Relaxed structures: VW4Ge3Si7

One point defect at a time was put into VW4Ge3Si7: Si vacancy (site 3 of 7); Si vacancy (site 6 of 7). The perfect cell has 30 atoms. Its lattice was held, and the atoms relaxed.

A neutral Si vacancy (site 6 of 7) in VW4Ge3Si7 (Cm), 30-atom cell, relaxed in PBEsol:
29
Lattice="4.5521 -4.5644 0 4.5521 4.5644 0 -2.2761 1.1124 9.8677" pbc="T T T"
W 0.051 0.014 0.006
W 4.503 0.013 0.003
Si 2.276 -1.176 0.607
Si 4.644 -2.253 1.326
Si 4.458 2.312 1.321
W 2.277 1.076 1.98
W 6.827 1.197 1.968
Si -0.038 0.022 2.581
Si 4.588 0.023 2.58
Ge 6.828 -1.175 3.097
Ge 2.275 -1.148 3.289
W 4.551 -2.301 3.972
W 4.552 2.262 3.968
Ge 2.276 1.145 4.68
Ge 6.827 1.097 4.664
Si -0.004 -0.081 5.277
Si 4.556 -0.072 5.278
V 2.274 -1.163 5.933
V 2.278 3.406 5.931
Si 4.549 -2.283 6.575
Si 4.555 2.293 6.591
Si 2.274 1.13 7.239
Si 6.83 1.13 7.241
W 4.553 -0.009 7.814
W 0.001 0 7.88
Ge 2.298 -1.148 8.562
Ge 2.255 3.416 8.558
Si 4.553 2.103 9.303
Si 0.002 2.322 9.293
